Relaxed structures: LiHfRhPb

In LiHfRhPb, a fraction x of the Hf atoms was replaced by Ti. Every composition used one cell of 16 atoms with 4 of these sites, and the atoms and the lattice relaxed.

LiHfRhPb (F-43m), relaxed in PBEsol+SOC (our DFT code):
{"group": "F-43m", "cell": {"a": 6.446}, "sites": [["Hf", "4d", 0.25, 0.25, 0.75], ["Li", "4a", 0, 0, 0], ["Pb", "4c", 0.25, 0.25, 0.25], ["Rh", "4b", 0, 0, 0.5]]}

LiHfRhPb (F-43m), relaxed in LAK (VASP):
{"group": "F-43m", "cell": {"a": 6.579}, "sites": [["Hf", "4d", 0.25, 0.25, 0.75], ["Li", "4a", 0, 0, 0], ["Pb", "4c", 0.25, 0.25, 0.25], ["Rh", "4b", 0, 0, 0.5]]}

Li4Hf3TiRh4Pb4 (P-43m), relaxed in PBEsol (VASP):
{"group": "P-43m", "cell": {"a": 6.418}, "sites": [["Hf", "3d", 0, 0, 0.5], ["Li", "4e", 0.2567, 0.2567, 0.7433], ["Pb", "1a", 0, 0, 0], ["Pb", "3c", 0, 0.5, 0.5], ["Rh", "4e", 0.2519, 0.2519, 0.2519], ["Ti", "1b", 0.5, 0.5, 0.5]]}

Li4Hf3TiRh4Pb4 (P-43m), relaxed in r2SCAN (VASP):
{"group": "P-43m", "cell": {"a": 6.457}, "sites": [["Hf", "3d", 0, 0, 0.5], ["Li", "4e", 0.2568, 0.2568, 0.7432], ["Pb", "1a", 0, 0, 0], ["Pb", "3c", 0, 0.5, 0.5], ["Rh", "4e", 0.2519, 0.2519, 0.2519], ["Ti", "1b", 0.5, 0.5, 0.5]]}

Li4Hf3TiRh4Pb4 (P-43m), relaxed in LAK (VASP):
{"group": "P-43m", "cell": {"a": 6.548}, "sites": [["Hf", "3d", 0, 0, 0.5], ["Li", "4e", 0.2571, 0.2571, 0.7429], ["Pb", "1a", 0, 0, 0], ["Pb", "3c", 0, 0.5, 0.5], ["Rh", "4e", 0.2519, 0.2519, 0.2519], ["Ti", "1b", 0.5, 0.5, 0.5]]}

Li2HfTiRh2Pb2 (P-4m2), relaxed in HSE06 (VASP):
{"group": "P-4m2", "cell": {"a": 4.519, "c": 6.399}, "sites": [["Hf", "1b", 0.5, 0.5, 0], ["Li", "2g", 0, 0.5, 0.263], ["Pb", "1a", 0, 0, 0], ["Pb", "1c", 0.5, 0.5, 0.5], ["Rh", "2g", 0, 0.5, 0.7452], ["Ti", "1d", 0, 0, 0.5]]}

Li2HfTiRh2Pb2 (P-4m2), relaxed in PBEsol (VASP):
{"group": "P-4m2", "cell": {"a": 4.514, "c": 6.391}, "sites": [["Hf", "1b", 0.5, 0.5, 0], ["Li", "2g", 0, 0.5, 0.2622], ["Pb", "1a", 0, 0, 0], ["Pb", "1c", 0.5, 0.5, 0.5], ["Rh", "2g", 0, 0.5, 0.7463], ["Ti", "1d", 0, 0, 0.5]]}

Li2HfTiRh2Pb2 (P-4m2), relaxed in r2SCAN (VASP):
{"group": "P-4m2", "cell": {"a": 4.541, "c": 6.434}, "sites": [["Hf", "1b", 0.5, 0.5, 0], ["Li", "2g", 0, 0.5, 0.2639], ["Pb", "1a", 0, 0, 0], ["Pb", "1c", 0.5, 0.5, 0.5], ["Rh", "2g", 0, 0.5, 0.7462], ["Ti", "1d", 0, 0, 0.5]]}

Li2HfTiRh2Pb2 (P-4m2), relaxed in PBEsol+SOC (our DFT code):
{"group": "P-4m2", "cell": {"a": 4.51, "c": 6.387}, "sites": [["Hf", "1b", 0.5, 0.5, 0], ["Li", "2g", 0, 0.5, 0.2624], ["Pb", "1a", 0, 0, 0], ["Pb", "1c", 0.5, 0.5, 0.5], ["Rh", "2g", 0, 0.5, 0.7458], ["Ti", "1d", 0, 0, 0.5]]}

Li2HfTiRh2Pb2 (P-4m2), relaxed in LAK (VASP):
{"group": "P-4m2", "cell": {"a": 4.605, "c": 6.521}, "sites": [["Hf", "1b", 0.5, 0.5, 0], ["Li", "2g", 0, 0.5, 0.2632], ["Pb", "1a", 0, 0, 0], ["Pb", "1c", 0.5, 0.5, 0.5], ["Rh", "2g", 0, 0.5, 0.7463], ["Ti", "1d", 0, 0, 0.5]]}

Li4HfTi3Rh4Pb4 (P-43m), relaxed in PBEsol (VASP):
{"group": "P-43m", "cell": {"a": 6.353}, "sites": [["Hf", "1b", 0.5, 0.5, 0.5], ["Li", "4e", 0.2446, 0.2446, 0.7554], ["Pb", "1a", 0, 0, 0], ["Pb", "3c", 0, 0.5, 0.5], ["Rh", "4e", 0.2482, 0.2482, 0.2482], ["Ti", "3d", 0, 0, 0.5]]}

Li4HfTi3Rh4Pb4 (P-43m), relaxed in r2SCAN (VASP):
{"group": "P-43m", "cell": {"a": 6.394}, "sites": [["Hf", "1b", 0.5, 0.5, 0.5], ["Li", "4e", 0.2448, 0.2448, 0.7552], ["Pb", "1a", 0, 0, 0], ["Pb", "3c", 0, 0.5, 0.5], ["Rh", "4e", 0.2483, 0.2483, 0.2483], ["Ti", "3d", 0, 0, 0.5]]}

Li4HfTi3Rh4Pb4 (P-43m), relaxed in LAK (VASP):
{"group": "P-43m", "cell": {"a": 6.48}, "sites": [["Hf", "1b", 0.5, 0.5, 0.5], ["Li", "4e", 0.244, 0.244, 0.756], ["Pb", "1a", 0, 0, 0], ["Pb", "3c", 0, 0.5, 0.5], ["Rh", "4e", 0.2482, 0.2482, 0.2482], ["Ti", "3d", 0, 0, 0.5]]}

LiTiRhPb (F-43m), relaxed in PBEsol+SOC (our DFT code):
{"group": "F-43m", "cell": {"a": 6.31}, "sites": [["Li", "4a", 0, 0, 0], ["Pb", "4c", 0.25, 0.25, 0.25], ["Rh", "4b", 0, 0, 0.5], ["Ti", "4d", 0.25, 0.25, 0.75]]}

LiTiRhPb (F-43m), relaxed in LAK (VASP):
{"group": "F-43m", "cell": {"a": 6.443}, "sites": [["Li", "4a", 0, 0, 0], ["Pb", "4c", 0.25, 0.25, 0.25], ["Rh", "4b", 0, 0, 0.5], ["Ti", "4d", 0.25, 0.25, 0.75]]}
